Relaxed structures: Ca8PtIn2

In Ca8PtIn2, one In atom in 6 was replaced by Ga, Ag or Sn. All runs used one cell of 33 atoms, in which the atoms and the lattice relaxed.

Ca8PtIn2 (P-1), relaxed in r2SCAN:
{"group": "P-1", "cell": {"a": 5.422, "b": 7.213, "c": 9.75, "alpha": 107.86, "beta": 106.13, "gamma": 90.04}, "sites": [["Ca", "2i", 0.0949, 0.4199, 0.1895], ["Ca", "2i", 0.1496, 0.9505, 0.2989], ["Ca", "2i", 0.2912, 0.7104, 0.5829], ["Ca", "2i", 0.4788, 0.2075, 0.9574], ["In", "2i", 0.3196, 0.2927, 0.6395], ["Pt", "1a", 0, 0, 0]]}

Ca8PtIn2 (P-1), relaxed in PBEsol:
{"group": "P-1", "cell": {"a": 5.371, "b": 7.125, "c": 9.615, "alpha": 108.02, "beta": 106.21, "gamma": 90.02}, "sites": [["Ca", "2i", 0.0954, 0.4203, 0.1904], ["Ca", "2i", 0.1497, 0.95, 0.2993], ["Ca", "2i", 0.2927, 0.7126, 0.5856], ["Ca", "2i", 0.4793, 0.2088, 0.9585], ["In", "2i", 0.3194, 0.2926, 0.6391], ["Pt", "1a", 0, 0, 0]]}

Ga substituting for In in Ca8PtIn2 (P-1), 1 in 6, relaxed in r2SCAN:
33
Lattice="-2.2952 -5.3854 6.8221 9.3471 -2.6952 0.0357 7.0494 8.0818 6.8619" pbc="T T T"
Pt 9.335 -2.683 0.045
Ca 3.25 -2.647 1.983
Ga 5.256 0.01 1.98
Ca 0.789 0.039 2.876
Ca 6.273 -2.668 3.961
Ca 6.281 2.651 3.956
In 1.718 -2.692 4.802
Ca 3.864 -0.015 4.755
In 11.115 -0.006 4.904
Ca 13.188 2.692 4.953
Ca 7.92 5.394 5.448
Ca 7.894 -5.381 5.535
Ca 7.955 -0.014 5.511
Ca 0.648 -5.38 6.513
Ca 9.998 -2.719 6.535
Ca 9.958 2.71 6.532
Pt 7.037 -2.701 6.87
Pt 7.054 2.686 6.852
Ca 4.086 -2.715 7.154
Ca 4.164 2.654 7.179
Ca 13.46 5.458 7.221
Ca 6.047 -5.353 8.339
Ca 6.16 -0.062 8.296
Ca 6.173 5.418 8.29
Ca 0.967 -2.741 8.845
Ca 10.297 -0.001 8.84
In 12.359 2.708 8.839
In 2.998 -0.016 8.873
Ca 7.916 -2.726 9.731
Ca 7.841 2.686 9.723
Ca 13.298 0.018 10.847
In 8.8 0.004 11.69
Ca 10.867 2.718 11.67

Ga substituting for In in Ca8PtIn2 (P-1), 1 in 6, relaxed in PBEsol:
33
Lattice="-2.2753 -5.3375 6.7361 9.2139 -2.6704 0.0183 6.9367 8.0079 6.7564" pbc="T T T"
Pt 9.204 -2.661 0.027
Ca 3.181 -2.626 1.941
Ga 5.181 0.009 1.947
Ca 0.778 0.033 2.839
Ca 6.171 -2.645 3.895
Ca 6.181 2.63 3.886
In 1.687 -2.669 4.738
Ca 3.815 -0.014 4.699
Ca 3.775 -5.316 4.756
In 10.945 -0.005 4.816
Ca 13.012 2.666 4.877
Ca 7.766 -5.336 5.433
Ca 7.819 -0.012 5.413
Ca 7.792 5.346 5.352
Ca 0.632 -5.334 6.425
Ca 9.842 -2.694 6.426
Ca 9.808 2.686 6.421
Pt 6.939 2.663 6.747
Pt 6.924 -2.675 6.765
Ca 4.014 -2.688 7.054
Ca 4.083 2.628 7.077
Ca 13.253 5.404 7.103
Ca 5.96 -5.306 8.225
Ca 6.062 -0.055 8.186
Ca 6.076 5.362 8.176
Ca 0.917 -2.717 8.71
In 2.932 -0.016 8.748
Ca 10.113 0.002 8.688
In 12.163 2.681 8.699
Ca 7.796 -2.698 9.588
Ca 7.72 2.661 9.584
Ca 13.08 0.015 10.674
In 8.659 0.003 11.518

Ag substituting for In in Ca8PtIn2 (P-1), 1 in 6, relaxed in r2SCAN:
33
Lattice="-2.3115 -5.4061 6.8283 9.3718 -2.7026 0.0242 7.0601 8.1066 6.8502" pbc="T T T"
Ag 5.323 0.008 2.033
Ca 0.757 0.012 2.866
Ca 6.289 -2.709 3.993
Ca 6.312 2.71 3.984
In 1.734 -2.702 4.81
Ca 3.839 0.002 4.782
In 11.112 -0.013 4.854
Ca 13.214 2.689 4.909
Ca 7.911 -5.427 5.5
Ca 7.95 -0.014 5.51
Ca 7.952 5.439 5.462
Ca 0.642 -5.391 6.512
Ca 9.997 -2.724 6.522
Ca 9.98 2.706 6.512
Pt -2.305 -5.405 6.827
Pt 7.047 -2.717 6.87
Pt 7.057 2.704 6.852
Ca 4.108 -2.694 7.144
Ca 4.133 2.67 7.16
Ca 13.529 5.429 7.197
Ca 6.133 -5.373 8.338
Ca 6.132 -0.026 8.287
Ca 6.165 5.391 8.267
Ca 0.927 -2.715 8.843
In 2.968 -0.01 8.845
Ca 10.298 0 8.83
In 12.377 2.705 8.818
Ca 10.304 5.413 8.82
Ca 7.907 -2.705 9.715
Ca 7.854 2.686 9.703
Ca 13.311 -0.003 10.82
Ca 10.89 2.715 11.621
In 8.828 0.012 11.716

Ag substituting for In in Ca8PtIn2 (P-1), 1 in 6, relaxed in PBEsol:
33
Lattice="-2.2874 -5.3486 6.7424 9.2353 -2.6749 0.0101 6.9468 8.0221 6.752" pbc="T T T"
Ag 5.236 0.008 2.001
Ca 0.746 0.013 2.839
Ca 6.181 -2.668 3.919
Ca 6.208 2.667 3.909
In 1.7 -2.672 4.743
Ca 3.793 -0.002 4.732
In 10.95 -0.014 4.782
Ca 13.039 2.662 4.849
Ca 7.777 -5.363 5.408
Ca 7.824 -0.015 5.423
Ca 7.816 5.377 5.365
Ca 0.628 -5.334 6.422
Ca 9.844 -2.699 6.424
Ca 9.825 2.681 6.407
Pt -2.282 -5.343 6.745
Pt 6.944 2.674 6.749
Pt 6.931 -2.687 6.769
Ca 4.031 -2.677 7.049
Ca 4.065 2.64 7.068
Ca 13.31 5.386 7.088
Ca 6.037 -5.316 8.23
Ca 6.04 -0.034 8.184
Ca 6.07 5.344 8.16
Ca 0.888 -2.696 8.716
In 2.91 -0.012 8.729
Ca 10.121 0.003 8.683
In 12.18 2.68 8.678
Ca 10.124 5.363 8.68
Ca 7.799 -2.679 9.581
Ca 7.731 2.661 9.568
Ca 13.094 0.001 10.658
In 8.682 0.01 11.543
Ca 10.733 2.69 11.464

Sn substituting for In in Ca8PtIn2 (P-1), 1 in 6, relaxed in r2SCAN:
33
Lattice="-2.3214 -5.3923 6.8267 9.3843 -2.6997 0.012 7.0592 8.0937 6.8444" pbc="T T T"
Pt 9.386 -2.686 0.026
Sn 5.302 0 2.023
Ca 0.789 0.001 2.891
Ca 6.244 -2.689 3.972
Ca 6.252 2.685 3.972
In 1.748 -2.694 4.823
In 11.143 -0.008 4.847
Ca 3.818 -0.001 4.896
Ca 13.209 2.695 4.879
Ca 7.939 -5.387 5.425
Ca 7.967 -0.008 5.444
Ca 7.942 5.392 5.427
Ca 0.598 -5.386 6.468
Ca 9.982 -2.707 6.507
Ca 9.983 2.697 6.5
Pt 7.055 -2.704 6.84
Pt 7.063 2.692 6.831
Ca 4.134 -2.722 7.177
Ca 4.155 2.705 7.189
Ca 13.515 5.419 7.191
Ca 6.179 -0.022 8.248
Ca 6.195 -5.394 8.256
Ca 6.182 5.424 8.254
Ca 0.91 -2.705 8.811
In 3.001 -0.018 8.837
Ca 10.306 -0.004 8.824
In 12.383 2.72 8.831
Ca 10.284 5.407 8.812
Ca 7.875 -2.694 9.716
Ca 7.85 2.696 9.7
Ca 13.322 0.005 10.829
In 8.802 0.005 11.676
Ca 10.881 2.706 11.663

Sn substituting for In in Ca8PtIn2 (P-1), 1 in 6, relaxed in PBEsol:
33
Lattice="-2.3007 -5.3483 6.7417 9.2422 -2.6769 -0.0075 6.9383 8.0255 6.7378" pbc="T T T"
Pt 9.244 -2.667 0.004
Sn 5.218 -0.001 1.985
Ca 0.786 0 2.849
Ca 6.133 -2.669 3.904
Ca 6.138 2.666 3.903
Ca 3.774 -5.346 4.777
In 1.716 -2.672 4.76
Ca 3.771 -0.001 4.835
In 10.966 -0.007 4.757
Ca 13.018 2.673 4.799
Ca 7.804 -5.344 5.323
Ca 7.82 -0.006 5.335
Ca 7.803 5.347 5.328
Ca 0.581 -5.345 6.384
Ca 9.819 -2.68 6.395
Ca 9.822 2.673 6.39
Pt 6.935 -2.68 6.734
Pt 6.941 2.671 6.727
Ca 4.055 -2.697 7.079
Ca 4.07 2.682 7.088
Ca 13.292 5.367 7.072
Ca 6.091 -5.352 8.137
Ca 6.079 -0.016 8.134
Ca 6.079 5.371 8.141
Ca 0.857 -2.681 8.673
In 2.935 -0.015 8.713
Ca 10.109 -0.002 8.672
In 12.174 2.693 8.696
Ca 10.091 5.357 8.662
Ca 7.739 -2.673 9.573
Ca 7.722 2.674 9.562
Ca 13.09 0.003 10.653
In 8.648 0.002 11.503
